Crystal record: Mg6CdSn (P4/mmm)

Mg6CdSn was modelled from Mg6HgSn (P4/mmm; itself made from Mg3Hg by substitution) by replacing Hg by Cd.

PBE: plane-wave DFT (VASP), gave the structure
SevenNet-0: machine-learned potential, relaxed for itself

Computing times, on virtual CPUs of a shared server
Method | k-points | One run
PBE (VASP) | 8×8×4 | 91 s on 1 CPU
SevenNet-0 | n/a | under 1 s on 1 CPU
One run is the wall time to compute the 8-atom cell from scratch, at fixed geometry with those k-points, plus any analysis of its bands, orbitals and charges, which differs between methods.

The density of states is a broadened average over interpolated bands, and can be 20% or more from the value at the Fermi level itself. The k-mesh alone can make changes of about 3% in the density of states, so its trend here is hardly resolved.

data_Mg6CdSn
_symmetry_space_group_name_H-M 'P4/mmm'
_symmetry_Int_Tables_number 123
_cell_length_a 4.446
_cell_length_b 4.446
_cell_length_c 9.079
_cell_angle_alpha 90
_cell_angle_beta 90
_cell_angle_gamma 90
loop_
_atom_site_label
_atom_site_fract_x
_atom_site_fract_y
_atom_site_fract_z
Mg1 0 0.5 0.2521
Mg2 0.5 0.5 0
Mg3 0.5 0.5 0.5
Sn1 0 0 0
Cd1 0 0 0.5

Formation energy (eV/atom): PBE gives −0.099, SevenNet-0 gives −0.090
Volume per atom (Å³): PBE gives 22.43, SevenNet-0 gives 22.47
Bulk modulus (GPa): SevenNet-0 gives 39
Density of states at E_F (states/eV per atom): PBE gives 0.43

It has no band gap in PBE, and the states at the Fermi level are mainly Sn p, Mg s and Mg p.

At 0 K, SevenNet-0 finds no imaginary vibration in a supercell of 32 atoms.